Crystal record: B4AlNSb4 (R3m)

This crystal was built from Ga4AlNP4 (R3m; itself made from GaP by substitution) by replacing Ga by B, then replacing P by Sb.

Structure relaxed by PBEsol in the program VASP. Relaxed separately: the machine-learned potential SevenNet-0.

Computing times, on virtual CPUs of a shared Intel Xeon server
Method | k-points | One run
PBEsol (VASP) | 8×8×8 | 2.1 min on 1 CPU
HSE06 (VASP) | 5×5×5 | 7 min on 16 CPUs
SevenNet-0 | n/a | under 1 s on 1 CPU
One run is the wall time to compute the 10-atom cell from scratch, at fixed geometry with those k-points, plus any analysis of its bands, orbitals and charges, which differs between methods.

{"space_group": "R3m (No. 160, hexagonal axes)", "abc_angstrom": [3.606, 3.606, 44.465], "angles": [90, 90, 120], "sites": [["N", "3a", 0, 0, 0.7564], ["Al", "3a", 0, 0, 0.4124], ["Sb", "3a", 0, 0, 0.9495], ["Sb", "3a", 0, 0, 0.5476], ["Sb", "3a", 0, 0, 0.1458], ["Sb", "3a", 0, 0, 0.3517], ["B", "3a", 0, 0, 0.0002], ["B", "3a", 0, 0, 0.5984], ["B", "3a", 0, 0, 0.1965], ["B", "3a", 0, 0, 0.7916]]}

Al has 3 N at 2.14 and 1 Sb at 2.70 Å.

At 0 K, PBEsol finds no imaginary vibration at the zone centre. In PBEsol it is unstable against its elements.

Property | Method and value
Formation energy (eV/atom) | PBEsol gives 0.179, SevenNet-0 gives 0.152
Volume per atom (Å³) | PBEsol gives 16.69, SevenNet-0 gives 16.95
Bulk modulus (GPa) | PBEsol gives 107, SevenNet-0 gives 86
Shear modulus (GPa) | PBEsol gives 71, SevenNet-0 gives 32
Debye temperature from elasticity (K) | PBEsol gives 455, SevenNet-0 gives 311
Highest TO phonon at Γ (cm⁻¹) | PBEsol gives 839, SevenNet-0 gives 953

It has no band gap in PBEsol.